Relaxed structures: Fe7Ir

In Fe7Ir, every Fe atom was replaced by Co or Ru. Each began in the structure of Fe7Ir, and the atoms and the lattice relaxed within its symmetry.

Ru7Ir (I4/mmm), held on the lattice of Fe7Ir, relaxed in PBEsol (VASP):
{"group": "I4/mmm", "cell": {"a": 4.02, "c": 11.435}, "sites": [["Ir", "2b", 0, 0, 0.5], ["Ru", "2a", 0, 0, 0], ["Ru", "4e", 0, 0, 0.25], ["Ru", "8g", 0, 0.5, 0.1276]]}
